Relaxed structures from a DFT study of interstitial H in BP (F-43m)

They can include metastable forms and reference structures, such as a clean host or a free molecule. Learned potentials proposed many of the starting structures, and made any amorphous part.

A periodic cell (B27HP27, charge +1), relaxed in r2SCAN:
55
Lattice="-6.8043 0 6.8043 0 6.8043 6.8043 -6.8043 6.8043 0" pbc="T T T"
B -2.274 0.022 2.266
B -4.537 2.287 2.269
B -6.802 4.546 2.266
B -4.366 6.63 2.428
P -3.405 3.418 3.398
P -5.679 5.657 3.424
P -7.949 7.962 3.388
B -4.54 0.02 4.53
B -6.806 2.292 4.526
B -2.27 2.291 4.54
B -4.524 4.55 4.549
B -9.078 4.557 4.528
B -6.802 6.837 4.529
B -2.228 6.799 4.582
P -5.686 3.448 5.639
P -7.948 5.702 5.649
P -3.396 5.682 5.684
P -10.217 7.958 5.655
P -5.671 7.956 5.666
P -7.937 10.22 5.67
B -9.086 2.295 6.803
B -4.545 2.328 6.761
B -11.345 4.547 6.804
B -6.815 4.577 6.796
B -9.075 6.836 6.801
B -4.536 6.824 6.806
B -0.007 6.794 6.802
B -6.804 9.087 6.806
B -9.069 11.347 6.816
P -12.648 8.134 7.773
P -7.972 3.458 7.915
P -10.183 5.668 7.91
P -5.674 5.695 7.929
P -7.937 7.955 7.931
P -3.407 7.96 7.931
P -10.218 10.222 7.94
P -5.67 10.219 7.932
P -7.943 12.487 7.947
H -11.69 7.763 8.824
B -6.86 2.341 9.071
B -9.071 4.558 9.09
B -4.542 4.559 9.069
B -6.805 6.823 9.074
B -9.077 9.073 9.071
P -7.924 5.686 10.209
P -5.673 7.959 10.195
P -12.474 10.229 10.193
P -7.949 10.223 10.192
P -10.212 12.496 10.194
P -10.14 7.936 10.268
B -6.802 4.547 11.349
B -11.346 9.078 11.336
P -7.932 7.971 12.477
P -10.213 10.226 12.456
P -12.464 12.489 12.464

A periodic cell (B27HP27, charge +1), relaxed in HSE06:
55
Lattice="-6.8043 0 6.8043 0 6.8043 6.8043 -6.8043 6.8043 0" pbc="T T T"
B -2.235 4.505 2.304
B -4.486 6.751 2.345
B -6.828 9.097 2.32
P -3.408 3.39 3.394
P -5.699 5.657 3.379
P -7.96 7.935 3.401
B -2.276 2.27 4.545
B -4.536 4.548 4.515
B -6.806 6.812 4.524
B -6.806 11.347 4.546
P -5.687 3.427 5.623
P -7.939 5.67 5.638
P -3.41 5.68 5.649
P -10.221 7.935 5.657
P -5.673 7.942 5.652
P -7.945 10.211 5.662
B -4.553 2.309 6.766
B -6.805 4.548 6.787
B -2.281 4.543 6.789
B -9.064 6.802 6.791
B -4.542 6.809 6.792
B -6.809 9.073 6.792
B -4.537 11.333 6.796
P -12.606 8.067 7.843
P -7.936 3.401 7.901
P -10.124 5.587 7.908
P -5.675 5.678 7.918
H -11.397 6.976 7.916
P -7.939 7.94 7.918
P -3.41 7.941 7.917
P -10.22 10.219 7.917
P -5.674 10.202 7.917
P -7.957 12.484 7.915
B -9.078 9.081 9.044
B -6.816 11.343 9.038
B -4.544 4.546 9.062
B -6.808 6.808 9.061
B -2.279 6.812 9.061
B -4.54 9.074 9.061
P -7.925 5.676 10.201
P -5.676 7.943 10.184
P -10.196 7.96 10.19
P -12.47 10.228 10.206
P -7.948 10.215 10.174
P -10.214 12.482 10.186
B -9.081 6.805 11.323
B -4.544 6.811 11.327
B -11.346 9.075 11.332
B -6.816 9.08 11.314
B -9.08 11.344 11.321
P -7.96 7.95 12.435
P -10.208 10.207 12.449
P -12.471 12.487 12.463
B -6.841 6.814 13.577
B -9.083 9.072 13.593

A periodic cell (B27HP27, net moment 1 μB), relaxed in HSE06:
55
Lattice="-6.8043 0 6.8043 0 6.8043 6.8043 -6.8043 6.8043 0" pbc="T T T"
B -2.343 0.04 2.314
B -4.559 2.305 2.263
B -6.828 4.524 2.308
P -3.427 3.441 3.392
P -5.705 5.708 3.384
P -7.962 7.968 3.388
B -4.545 0.039 4.517
B -6.828 2.321 4.521
B -2.291 2.304 4.532
B -9.102 4.568 4.546
B -4.561 4.581 4.53
B -6.833 6.837 4.534
B -4.566 9.104 4.537
P -5.692 3.445 5.657
P -7.967 5.705 5.663
P -3.427 5.706 5.669
P -10.228 7.975 5.66
P -5.702 7.974 5.662
P -7.965 10.243 5.664
B -6.622 0.241 6.604
B -9.092 2.299 6.804
B -4.556 2.312 6.799
B -2.352 4.511 6.805
B -11.373 4.58 6.804
B -6.831 4.572 6.801
B -9.098 6.84 6.803
B -4.568 6.836 6.804
B -6.836 9.108 6.806
H -7.363 13.11 7.254
P -7.965 3.439 7.928
P -10.233 5.706 7.927
P -5.701 5.702 7.93
P -12.46 8.012 7.918
P -7.966 7.97 7.93
P -3.428 7.966 7.925
P -10.258 10.215 7.936
P -5.701 10.242 7.927
P -8.239 12.241 8.186
B -6.833 2.3 9.062
B -9.098 4.574 9.071
B -4.574 4.565 9.074
B -11.368 6.837 9.065
B -6.83 6.839 9.07
B -9.101 9.097 9.074
P -7.963 5.706 10.199
P -10.235 7.968 10.201
P -5.695 7.976 10.189
P -12.509 10.236 10.202
P -7.97 10.223 10.216
P -10.253 12.504 10.215
B -6.831 4.582 11.346
B -9.091 6.837 11.345
P -7.955 8.013 12.426
P -12.458 12.524 12.422
P -10.239 10.238 12.472

A periodic cell (B27HP27, charge -1), relaxed in HSE06:
55
Lattice="-6.8043 0 6.8043 0 6.8043 6.8043 -6.8043 6.8043 0" pbc="T T T"
B -4.527 4.525 0.026
B -9.057 6.794 2.273
B -6.799 9.06 2.273
P -3.391 3.389 3.389
P -5.662 5.66 3.389
P -7.928 7.927 3.378
B -9.038 4.534 4.537
B -4.526 4.525 4.535
B -11.322 6.813 4.539
B -6.796 6.795 4.533
B -4.535 9.039 4.539
B -9.06 9.059 4.534
B -6.818 11.32 4.538
P -5.662 3.39 5.663
P -7.921 5.662 5.656
P -3.391 5.66 5.664
P -10.195 7.932 5.656
P -5.662 7.922 5.655
P -7.935 10.193 5.657
B -6.797 4.526 6.806
B -9.062 6.793 6.801
B -4.527 6.797 6.806
B -11.33 9.058 6.806
B -6.795 9.061 6.801
B -9.06 11.327 6.807
P -7.932 3.385 7.929
P -10.199 5.657 7.931
P -5.657 5.657 7.925
P -12.47 7.925 7.929
P -7.928 7.927 7.929
P -3.386 7.93 7.929
P -10.2 10.198 7.925
P -5.659 10.198 7.932
P -7.926 12.469 7.929
B -9.061 4.528 9.069
B -11.328 6.795 9.069
B -6.792 6.79 9.073
B -9.064 9.064 9.072
B -4.53 9.059 9.069
B -11.331 11.329 9.054
B -6.796 11.326 9.069
P -7.93 5.654 10.199
P -10.202 7.927 10.199
P -5.655 7.927 10.2
P -12.445 10.215 10.221
P -7.926 10.2 10.199
P -10.216 12.443 10.222
B -9.061 6.796 11.338
B -6.796 9.058 11.338
H -11.329 11.327 11.277
P -10.225 10.226 12.438
P -12.438 12.434 12.441
P -7.929 7.927 12.469
B -9.08 9.081 13.596
B -13.582 13.578 13.597

A periodic cell (B27HP27, net moment 1 μB), relaxed in HSE06:
55
Lattice="-6.8043 0 6.8043 0 6.8043 6.8043 -6.8043 6.8043 0" pbc="T T T"
B -4.357 6.626 2.434
P -3.396 3.393 3.376
P -5.654 5.632 3.412
P -7.93 7.931 3.365
B -2.258 2.258 4.513
B -4.523 4.525 4.527
B -6.793 6.803 4.513
P -5.669 3.419 5.619
P -7.939 5.672 5.637
P -3.393 5.664 5.646
P -10.203 7.934 5.636
P -5.664 7.934 5.642
P -7.931 10.2 5.642
B -4.525 2.313 6.728
B -6.801 4.543 6.78
B -9.073 6.804 6.79
B -4.531 6.798 6.783
B -6.799 9.066 6.784
B -9.065 11.33 6.79
P -12.77 8.233 7.594
P -7.956 3.421 7.906
P -10.172 5.638 7.917
P -5.667 5.668 7.907
P -7.934 7.933 7.911
P -3.4 7.934 7.906
P -10.204 10.196 7.911
P -5.664 10.201 7.91
P -7.931 12.471 7.909
H -11.856 7.339 8.533
B -4.531 4.532 9.047
B -2.264 6.8 9.046
B -6.788 11.341 9.049
B -6.846 2.31 9.054
B -9.057 4.519 9.055
B -6.799 6.8 9.052
B -9.07 9.058 9.052
B -4.531 9.067 9.052
P -7.929 5.664 10.18
P -10.166 7.919 10.216
P -5.667 7.936 10.175
P -12.467 10.197 10.168
P -7.934 10.207 10.169
P -10.203 12.472 10.173
B -6.794 4.526 11.316
B -9.06 6.794 11.331
B -4.533 6.801 11.315
B -11.337 9.062 11.316
B -6.803 9.071 11.311
B -9.071 11.337 11.316
P -7.954 7.936 12.425
P -10.21 10.207 12.444
P -12.471 12.472 12.44
B -6.848 6.792 13.534
B -9.078 9.07 13.584
B -11.34 11.343 13.595

A periodic cell (B27HP27, charge +1), relaxed in DD-RSH-CAM:
55
Lattice="-6.8043 0 6.8043 0 6.8043 6.8043 -6.8043 6.8043 0" pbc="T T T"
B -2.235 4.505 2.305
B -4.486 6.751 2.347
B -6.828 9.098 2.321
P -3.408 3.39 3.394
P -5.699 5.657 3.378
P -7.961 7.935 3.401
B -2.276 2.271 4.546
B -4.536 4.548 4.515
B -6.806 6.812 4.524
B -6.806 11.347 4.547
P -5.687 3.427 5.622
P -7.939 5.67 5.638
P -3.41 5.68 5.649
P -10.221 7.935 5.657
P -5.673 7.942 5.652
P -7.945 10.211 5.662
B -4.553 2.309 6.766
B -6.804 4.548 6.787
B -2.281 4.543 6.79
B -9.063 6.802 6.791
B -4.542 6.809 6.792
B -6.809 9.073 6.792
B -4.537 11.333 6.796
P -12.606 8.068 7.842
P -7.936 3.401 7.899
P -10.123 5.587 7.907
P -5.675 5.678 7.918
H -11.396 6.975 7.916
P -7.939 7.94 7.918
P -3.41 7.941 7.917
P -10.221 10.219 7.917
P -5.674 10.202 7.917
P -7.957 12.484 7.915
B -9.078 9.081 9.044
B -6.817 11.342 9.038
B -4.544 4.546 9.062
B -6.808 6.808 9.061
B -2.279 6.812 9.061
B -4.54 9.074 9.061
P -7.925 5.676 10.201
P -5.676 7.943 10.183
P -10.196 7.96 10.19
P -12.47 10.228 10.206
P -7.948 10.215 10.173
P -10.214 12.482 10.186
B -9.081 6.805 11.323
B -4.544 6.811 11.328
B -11.347 9.075 11.332
B -6.816 9.08 11.314
B -9.08 11.344 11.321
P -7.96 7.951 12.434
P -10.208 10.207 12.449
P -12.471 12.487 12.463
B -6.841 6.814 13.578
B -9.083 9.072 13.593

A periodic cell (B27HP27, net moment 1 μB), relaxed in DD-RSH-CAM:
55
Lattice="-6.8043 0 6.8043 0 6.8043 6.8043 -6.8043 6.8043 0" pbc="T T T"
B -2.342 0.041 2.313
B -4.559 2.305 2.264
B -6.826 4.525 2.308
P -3.427 3.44 3.392
P -5.704 5.709 3.384
P -7.962 7.969 3.388
B -4.545 0.038 4.518
B -6.829 2.322 4.521
B -2.292 2.303 4.532
B -9.102 4.569 4.546
B -4.562 4.581 4.531
B -6.833 6.837 4.535
P -5.693 3.445 5.657
P -7.967 5.705 5.663
P -3.427 5.706 5.669
P -10.228 7.975 5.66
P -5.702 7.974 5.662
P -7.965 10.242 5.664
B -6.624 0.239 6.606
B -9.092 2.299 6.805
B -4.556 2.312 6.8
B -2.351 4.512 6.804
B -11.373 4.58 6.805
B -6.831 4.572 6.801
B -9.098 6.84 6.804
B -4.568 6.836 6.804
B -6.835 9.108 6.806
H -7.367 13.106 7.255
P -7.965 3.44 7.928
P -10.232 5.706 7.927
P -5.701 5.702 7.93
P -12.46 8.012 7.918
P -7.966 7.97 7.929
P -3.428 7.966 7.925
P -10.257 10.216 7.936
P -5.7 10.242 7.926
P -8.237 12.242 8.185
B -6.833 2.3 9.062
B -9.099 4.574 9.072
B -4.574 4.565 9.075
B -11.368 6.837 9.065
B -6.83 6.839 9.07
B -9.101 9.098 9.074
P -7.963 5.706 10.198
P -10.235 7.968 10.2
P -5.695 7.976 10.189
P -12.509 10.237 10.201
P -7.97 10.224 10.215
P -10.252 12.504 10.214
B -6.832 4.582 11.346
B -9.091 6.836 11.345
B -11.37 9.104 11.341
P -7.957 8.013 12.426
P -12.459 12.522 12.423
P -10.239 10.239 12.471

A periodic cell (B27HP27, charge -1), relaxed in DD-RSH-CAM:
55
Lattice="-6.8043 0 6.8043 0 6.8043 6.8043 -6.8043 6.8043 0" pbc="T T T"
B -4.527 4.525 0.026
B -9.057 6.794 2.273
B -6.799 9.06 2.273
P -3.391 3.389 3.389
P -5.662 5.66 3.389
P -7.928 7.927 3.378
B -9.038 4.534 4.537
B -4.526 4.525 4.535
B -11.322 6.813 4.539
B -6.796 6.795 4.533
B -4.535 9.039 4.539
B -9.06 9.059 4.534
B -6.818 11.32 4.538
P -5.662 3.39 5.663
P -7.921 5.662 5.656
P -3.391 5.66 5.664
P -10.195 7.932 5.656
P -5.662 7.922 5.655
P -7.935 10.193 5.657
B -6.797 4.526 6.806
B -9.062 6.793 6.801
B -4.527 6.797 6.806
B -11.33 9.058 6.806
B -6.795 9.061 6.801
B -9.06 11.327 6.807
P -7.932 3.385 7.929
P -10.199 5.657 7.931
P -5.657 5.657 7.925
P -12.47 7.925 7.929
P -7.928 7.927 7.929
P -3.386 7.93 7.929
P -10.2 10.198 7.925
P -5.659 10.198 7.932
P -7.926 12.469 7.929
B -9.061 4.528 9.069
B -11.328 6.795 9.069
B -6.792 6.79 9.073
B -9.064 9.064 9.072
B -4.53 9.059 9.069
B -11.331 11.329 9.054
B -6.796 11.326 9.069
P -7.93 5.654 10.199
P -10.202 7.927 10.199
P -5.655 7.927 10.2
P -12.445 10.215 10.221
P -7.926 10.2 10.199
P -10.216 12.443 10.222
B -9.061 6.796 11.338
B -6.796 9.058 11.338
H -11.329 11.327 11.277
P -10.225 10.226 12.438
P -12.438 12.434 12.441
P -7.929 7.927 12.469
B -9.08 9.081 13.596
B -13.582 13.578 13.597

A periodic cell (B27HP27, net moment 1 μB), relaxed in DD-RSH-CAM:
55
Lattice="-6.8043 0 6.8043 0 6.8043 6.8043 -6.8043 6.8043 0" pbc="T T T"
B -4.359 6.628 2.432
P -3.396 3.393 3.376
P -5.655 5.632 3.412
P -7.93 7.931 3.365
B -2.258 2.259 4.513
B -4.523 4.525 4.528
B -6.793 6.804 4.513
P -5.669 3.418 5.62
P -7.938 5.672 5.637
P -3.393 5.664 5.645
P -10.203 7.934 5.636
P -5.664 7.934 5.642
P -7.931 10.2 5.642
B -4.524 2.313 6.729
B -6.801 4.543 6.78
B -9.072 6.804 6.79
B -4.531 6.798 6.783
B -6.799 9.067 6.785
B -9.065 11.33 6.79
P -12.77 8.233 7.594
P -7.955 3.421 7.905
P -10.173 5.638 7.915
P -5.666 5.668 7.907
P -7.934 7.933 7.911
P -3.4 7.934 7.906
P -10.203 10.196 7.911
P -5.664 10.2 7.909
P -7.931 12.471 7.909
H -11.859 7.342 8.529
B -4.531 4.532 9.047
B -2.264 6.8 9.046
B -6.788 11.341 9.049
B -6.846 2.309 9.056
B -9.057 4.519 9.055
B -6.799 6.8 9.053
B -9.07 9.058 9.053
B -4.53 9.066 9.052
P -7.929 5.664 10.18
P -10.166 7.92 10.216
P -5.667 7.936 10.175
P -12.467 10.197 10.168
P -7.934 10.206 10.169
P -10.202 12.471 10.173
B -6.795 4.526 11.316
B -9.06 6.795 11.332
B -4.533 6.801 11.315
B -11.338 9.062 11.316
B -6.803 9.07 11.312
B -9.07 11.337 11.316
P -7.952 7.936 12.426
P -10.209 10.206 12.443
P -12.471 12.472 12.439
B -6.847 6.791 13.536
B -9.078 9.07 13.585
B -11.34 11.343 13.595

A periodic cell (B27HP27, charge +1), relaxed in HSE06:
55
Lattice="-6.8043 0 6.8043 0 6.8043 6.8043 -6.8043 6.8043 0" pbc="T T T"
B -2.279 0.036 2.284
B -4.537 2.265 2.274
B -2.27 4.521 2.274
B -4.542 6.768 2.277
B -6.811 9.063 2.273
P -3.404 3.394 3.402
P -5.68 5.649 3.414
P -7.931 7.938 3.414
B -4.492 0.015 4.5
B -4.541 4.515 4.549
B -6.811 6.787 4.548
B -2.278 6.773 4.539
B -9.069 9.076 4.545
B -4.542 9.053 4.543
B -6.803 11.339 4.538
P -5.677 3.383 5.673
P -7.941 5.651 5.672
P -3.415 5.654 5.676
P -10.192 7.931 5.668
P -5.678 7.923 5.67
P -7.933 10.199 5.679
B -6.673 0.105 6.663
B -6.807 4.519 6.812
B -9.073 6.787 6.809
B -4.546 6.79 6.811
B -11.349 9.048 6.803
B -6.81 9.056 6.813
B -2.273 9.062 6.813
B -9.125 11.283 6.818
B -4.537 11.334 6.809
H -7.061 12.543 7.051
P -7.942 3.389 7.936
P -10.205 5.653 7.936
P -5.677 5.654 7.936
P -7.943 7.918 7.937
P -3.418 7.934 7.926
P -10.237 10.157 7.95
P -5.679 10.191 7.931
P -12.458 7.933 7.956
P -8.093 12.305 8.097
B -6.807 6.789 9.076
B -9.082 9.038 9.085
B -11.35 11.323 9.074
B -6.806 11.28 9.125
P -7.941 5.655 10.201
P -10.221 7.908 10.209
P -5.67 7.927 10.19
P -12.478 10.189 10.208
P -7.954 10.157 10.232
P -10.197 12.446 10.193
B -6.796 9.046 11.35
B -9.073 11.321 11.352
P -12.402 12.47 12.397
P -7.967 7.931 12.451
P -10.214 10.189 12.472

A periodic cell (B27HP27, charge +1), relaxed in DD-RSH-CAM:
55
Lattice="-6.8043 0 6.8043 0 6.8043 6.8043 -6.8043 6.8043 0" pbc="T T T"
B -2.279 0.037 2.283
B -4.537 2.265 2.274
B -2.27 4.521 2.274
B -4.542 6.768 2.277
B -6.811 9.063 2.273
P -3.404 3.394 3.402
P -5.68 5.649 3.414
P -7.931 7.939 3.414
B -4.491 0.016 4.5
B -4.541 4.515 4.549
B -6.811 6.787 4.548
B -2.278 6.773 4.539
B -9.069 9.076 4.545
B -4.542 9.053 4.543
B -6.803 11.339 4.538
P -5.677 3.383 5.673
P -7.941 5.651 5.672
P -3.415 5.654 5.676
P -10.192 7.932 5.668
P -5.678 7.923 5.67
P -7.933 10.199 5.679
B -6.673 0.106 6.662
B -6.807 4.519 6.812
B -9.073 6.787 6.81
B -4.546 6.79 6.811
B -11.349 9.048 6.803
B -6.81 9.055 6.813
B -2.273 9.062 6.813
B -9.125 11.283 6.818
B -4.537 11.334 6.81
H -7.058 12.542 7.052
P -7.943 3.389 7.936
P -10.205 5.653 7.936
P -5.677 5.654 7.936
P -7.943 7.918 7.937
P -3.418 7.934 7.926
P -10.238 10.157 7.949
P -5.679 10.191 7.931
P -12.458 7.933 7.956
P -8.092 12.305 8.097
B -6.807 6.789 9.076
B -9.082 9.038 9.085
B -11.35 11.323 9.074
B -6.805 11.28 9.126
P -7.942 5.655 10.2
P -10.221 7.908 10.208
P -5.67 7.927 10.19
P -12.478 10.189 10.208
P -7.954 10.156 10.232
P -10.197 12.445 10.192
B -6.796 9.046 11.351
B -9.073 11.321 11.352
P -12.402 12.469 12.397
P -7.968 7.931 12.451
P -10.214 10.189 12.471
